Relaxed structures: CoPt2Al2

Films of CoPt2Al2 with (010) faces were cut to different thicknesses. Each has the bulk's composition, and bare surfaces. Indices refer to the conventional cell of the ordered crystal (Imm2). The in-plane lattice was held at the bulk's, and all atoms relaxed.

The (010) surface of CoPt2Al2 (Imm2), 3.7 Å film, relaxed in PBE (VASP):
10
Lattice="13.5803 0 0 0 2.7864 0 0 0 14.8598" pbc="T T F"
Pt 8.716 1.393 5.935
Co 12.971 1.393 6.324
Al 6.382 1.393 6.65
Al 1.728 1.393 6.849
Pt 10.943 0 6.952
Pt 4.153 1.393 7.908
Al 8.518 0 8.01
Al 13.172 0 8.21
Co 6.181 0 8.536
Pt 1.926 0 8.924

The (010) surface of CoPt2Al2 (Imm2), 5.6 Å film, relaxed in PBE (VASP):
15
Lattice="13.5803 0 0 0 2.7864 0 0 0 16.7196" pbc="T T F"
Al 1.461 1.393 6.394
Al 6.596 1.393 6.505
Pt 9.077 1.393 6.522
Pt 4.15 1.393 6.557
Co 12.558 1.393 6.754
Al 0.003 0 8.36
Pt 2.515 0 8.36
Co 5.673 0 8.36
Al 8.201 0 8.36
Pt 10.987 0 8.36
Co 12.558 1.393 9.966
Pt 4.15 1.393 10.163
Al 6.596 1.393 10.214
Pt 9.077 1.393 10.197
Al 1.461 1.393 10.326

The (010) surface of CoPt2Al2 (Imm2), 7.4 Å film, relaxed in PBE (VASP):
20
Lattice="13.5803 0 0 0 2.7864 0 0 0 18.5794" pbc="T T F"
Pt 8.932 1.393 6.289
Al 6.507 1.393 6.442
Al 1.532 1.393 6.569
Pt 4.078 1.393 6.666
Co 12.735 1.393 6.709
Pt 10.989 0 7.996
Al 8.208 0 8.2
Co 5.666 0 8.309
Al 13.483 0 8.498
Pt 2.561 0 8.597
Pt 9.351 1.393 9.982
Al 6.693 1.393 10.081
Co 12.456 1.393 10.271
Al 1.418 1.393 10.38
Pt 4.199 1.393 10.584
Co 5.944 0 11.871
Pt 10.868 0 11.913
Al 8.322 0 12.01
Al 13.297 0 12.138
Pt 2.141 0 12.29
